Relaxed structures: Ni3Ga

In Ni3Ga, one Ga atom in 8 was replaced by Sn or Bi. All runs used one cell of 32 atoms, in which the atoms and the lattice relaxed.

Sn substituting for Ga in Ni3Ga (Pm-3m), 1 in 8, spin-polarized, relaxed in PBE (VASP):
{"group": "Pm-3m", "cell": {"a": 7.21}, "sites": [["Ga", "1b", 0.5, 0.5, 0.5], ["Ga", "3c", 0, 0.5, 0.5], ["Ga", "3d", 0, 0, 0.5], ["Ni", "12i", 0, 0.2554, 0.2554], ["Ni", "12j", 0.2514, 0.2514, 0.5], ["Sn", "1a", 0, 0, 0]]}

Bi substituting for Ga in Ni3Ga (Pm-3m), 1 in 8, spin-polarized, relaxed in PBE (VASP):
{"group": "Pm-3m", "cell": {"a": 7.236}, "sites": [["Bi", "1a", 0, 0, 0], ["Ga", "1b", 0.5, 0.5, 0.5], ["Ga", "3c", 0, 0.5, 0.5], ["Ga", "3d", 0, 0, 0.5], ["Ni", "12i", 0, 0.2586, 0.2586], ["Ni", "12j", 0.252, 0.252, 0.5]]}
